Relaxed structures: Ti2Ga

In Ti2Ga, every Ti atom was replaced by Zr, Hf or Ta. Each began in the structure of Ti2Ga, and the atoms and the lattice relaxed within its symmetry.

Ti2Ga (I4/mmm), relaxed in optB86b-vdW (VASP):
{"group": "I4/mmm", "cell": {"a": 3.187, "c": 9.473}, "sites": [["Ga", "2a", 0, 0, 0], ["Ti", "4e", 0, 0, 0.335]]}

Ti2Ga (I4/mmm), relaxed in N12 (VASP):
{"group": "I4/mmm", "cell": {"a": 3.206, "c": 9.238}, "sites": [["Ga", "2a", 0, 0, 0], ["Ti", "4e", 0, 0, 0.3367]]}

Zr2Ga (I4/mmm), relaxed in r2SCAN (our DFT code):
{"group": "I4/mmm", "cell": {"a": 3.601, "c": 9.272}, "sites": [["Ga", "2a", 0, 0, 0], ["Zr", "4e", 0, 0, 0.344]]}

Zr2Ga (I4/mmm), relaxed in PBEsol (our DFT code):
{"group": "I4/mmm", "cell": {"a": 3.595, "c": 8.969}, "sites": [["Ga", "2a", 0, 0, 0], ["Zr", "4e", 0, 0, 0.3443]]}

Zr2Ga (I4/mmm), relaxed in optB86b-vdW (VASP):
{"group": "I4/mmm", "cell": {"a": 3.6, "c": 9.13}, "sites": [["Ga", "2a", 0, 0, 0], ["Zr", "4e", 0, 0, 0.3437]]}

Zr2Ga (I4/mmm), relaxed in N12 (VASP):
{"group": "I4/mmm", "cell": {"a": 3.586, "c": 9.133}, "sites": [["Ga", "2a", 0, 0, 0], ["Zr", "4e", 0, 0, 0.3448]]}

Hf2Ga (I4/mmm), relaxed in PBEsol (our DFT code):
{"group": "I4/mmm", "cell": {"a": 3.304, "c": 10.617}, "sites": [["Ga", "2a", 0, 0, 0], ["Hf", "4e", 0, 0, 0.3415]]}

Hf2Ga (I4/mmm), relaxed in optB86b-vdW (VASP):
{"group": "I4/mmm", "cell": {"a": 3.318, "c": 10.666}, "sites": [["Ga", "2a", 0, 0, 0], ["Hf", "4e", 0, 0, 0.3414]]}

Hf2Ga (I4/mmm), relaxed in N12 (VASP):
{"group": "I4/mmm", "cell": {"a": 3.303, "c": 10.598}, "sites": [["Ga", "2a", 0, 0, 0], ["Hf", "4e", 0, 0, 0.3412]]}

Ta2Ga (I4/mmm), relaxed in optB86b-vdW (VASP):
{"group": "I4/mmm", "cell": {"a": 3.414, "c": 8.737}, "sites": [["Ga", "2a", 0, 0, 0], ["Ta", "4e", 0, 0, 0.3346]]}

Hf2Ga (I4/mmm), held on the lattice of Ti2Ga, relaxed in r2SCAN (our DFT code):
{"group": "I4/mmm", "cell": {"a": 3.186, "c": 9.561}, "sites": [["Ga", "2a", 0, 0, 0], ["Hf", "4e", 0, 0, 0.342]]}

Hf2Ga (I4/mmm), held on the lattice of Ti2Ga, relaxed in PBEsol (our DFT code):
{"group": "I4/mmm", "cell": {"a": 3.176, "c": 9.414}, "sites": [["Ga", "2a", 0, 0, 0], ["Hf", "4e", 0, 0, 0.3421]]}

Hf2Ga (I4/mmm), held on the lattice of Ti2Ga, relaxed in optB86b-vdW (VASP):
{"group": "I4/mmm", "cell": {"a": 3.187, "c": 9.474}, "sites": [["Ga", "2a", 0, 0, 0], ["Hf", "4e", 0, 0, 0.3422]]}

Hf2Ga (I4/mmm), held on the lattice of Ti2Ga, relaxed in N12 (VASP):
{"group": "I4/mmm", "cell": {"a": 3.206, "c": 9.239}, "sites": [["Ga", "2a", 0, 0, 0], ["Hf", "4e", 0, 0, 0.3423]]}
